Relaxed structures: AuSn2Sb2

Films of AuSn2Sb2 with (100) faces were cut to different thicknesses. Each has the bulk's composition, and bare surfaces. Indices refer to the conventional cell of the ordered crystal (Aea2). The in-plane lattice was held at the bulk's, and all atoms relaxed.

The (100) surface of AuSn2Sb2 (Aea2), 6.6 Å film, relaxed in PBEsol:
10
Lattice="6.8306 -0.0003 0 -3.0051 5.6592 0 0 0 18.4506" pbc="T T F"
Sb 3.424 3.332 6.547
Sn 0.711 2.413 6.91
Au 3.836 5.618 7.928
Sn 4.432 1.254 8.367
Sb -0.498 4.587 8.485
Sb 1.005 1.757 9.965
Sn 2.929 4.083 10.083
Au 5.338 2.789 10.522
Sn -0.791 5.243 11.541
Sb 4.927 0.503 11.904

The (100) surface of AuSn2Sb2 (Aea2), 9.9 Å film, relaxed in PBEsol:
15
Lattice="6.8306 -0.0003 0 -3.0051 5.6592 0 0 0 21.7341" pbc="T T F"
Sb 4.279 3.793 6.582
Sn 1.5 2.967 6.984
Au 0.884 0.457 7.978
Sn 5.258 1.636 8.26
Sb 0.322 5.109 8.58
Sn 3.471 4.065 9.625
Sb 1.311 2.021 10.307
Au -1.313 2.68 10.867
Sb 4.594 0.136 11.427
Sn -1.314 5.151 12.109
Sb 2.589 2.685 13.154
Sn -0.304 2.311 13.474
Au 3.123 5.274 13.756
Sn 3.704 0.51 14.75
Sb -1.541 4.329 15.152

The (100) surface of AuSn2Sb2 (Aea2), 13.1 Å film, relaxed in PBEsol:
20
Lattice="6.8306 -0.0003 0 -3.0051 5.6592 0 0 0 25.0176" pbc="T T F"
Sb 3.666 3.645 6.506
Sn 0.873 2.76 6.869
Au 0.278 0.27 7.926
Sn 4.687 1.516 8.213
Sb -0.201 5.004 8.41
Sn 2.819 3.832 9.595
Sb 0.681 1.727 10.269
Au 4.868 2.398 10.855
Sn -1.02 4.933 11.331
Sb 1.83 5.494 11.882
Sb 3.332 2.664 13.136
Sn 0.483 2.103 13.686
Au 3.366 5.227 14.163
Sb -0.821 4.557 14.748
Sn 4.322 1.003 15.423
Sb 1.302 2.174 16.608
Sn 3.184 4.346 16.805
Au -1.224 3.099 17.092
Sn -0.63 5.59 18.149
Sb 5.169 0.815 18.512
